Relaxed structures: InGa3P3As

In InGa3P3As, every P atom was replaced by N or Sb. Each began in the structure of InGa3P3As, and the atoms and the lattice relaxed within its symmetry.

InGa3P3As (R3m), relaxed in r2SCAN (VASP):
{"group": "R3m", "cell": {"a": 3.962, "c": 39.142}, "sites": [["As", "3a", 0, 0, 0.9422], ["Ga", "3a", 0, 0, 0.0044], ["Ga", "3a", 0, 0, 0.4966], ["Ga", "3a", 0, 0, 0.7505], ["In", "3a", 0, 0, 0.2474], ["P", "3a", 0, 0, 0.1824], ["P", "3a", 0, 0, 0.4363], ["P", "3a", 0, 0, 0.6901]]}

InGa3P3As (R3m), relaxed in PBEsol (VASP):
{"group": "R3m", "cell": {"a": 3.951, "c": 39.041}, "sites": [["As", "3a", 0, 0, 0.9422], ["Ga", "3a", 0, 0, 0.0045], ["Ga", "3a", 0, 0, 0.4967], ["Ga", "3a", 0, 0, 0.7505], ["In", "3a", 0, 0, 0.2473], ["P", "3a", 0, 0, 0.1824], ["P", "3a", 0, 0, 0.4363], ["P", "3a", 0, 0, 0.6901]]}

InGa3N3As (R3m), unstable to distortion according to a learned potential, relaxed in PBEsol (VASP):
{"group": "R3m", "cell": {"a": 3.136, "c": 41.509}, "sites": [["As", "3a", 0, 0, 0.9631], ["Ga", "3a", 0, 0, 0.0234], ["Ga", "3a", 0, 0, 0.4832], ["Ga", "3a", 0, 0, 0.7536], ["In", "3a", 0, 0, 0.2187], ["N", "3a", 0, 0, 0.1654], ["N", "3a", 0, 0, 0.4361], ["N", "3a", 0, 0, 0.7066]]}

InGa3Sb3As (R3m), relaxed in r2SCAN (VASP):
{"group": "R3m", "cell": {"a": 4.339, "c": 42.427}, "sites": [["As", "3a", 0, 0, 0.9408], ["Ga", "3a", 0, 0, 0.4989], ["Ga", "3a", 0, 0, 0.7488], ["Ga", "3a", 0, 0, 0.9988], ["In", "3a", 0, 0, 0.2535], ["Sb", "3a", 0, 0, 0.1865], ["Sb", "3a", 0, 0, 0.4363], ["Sb", "3a", 0, 0, 0.6863]]}

InGa3Sb3As (R3m), relaxed in PBEsol (VASP):
{"group": "R3m", "cell": {"a": 4.324, "c": 42.255}, "sites": [["As", "3a", 0, 0, 0.0593], ["Ga", "3a", 0, 0, 0.0012], ["Ga", "3a", 0, 0, 0.2511], ["Ga", "3a", 0, 0, 0.501], ["In", "3a", 0, 0, 0.7466], ["Sb", "3a", 0, 0, 0.3137], ["Sb", "3a", 0, 0, 0.5636], ["Sb", "3a", 0, 0, 0.8135]]}
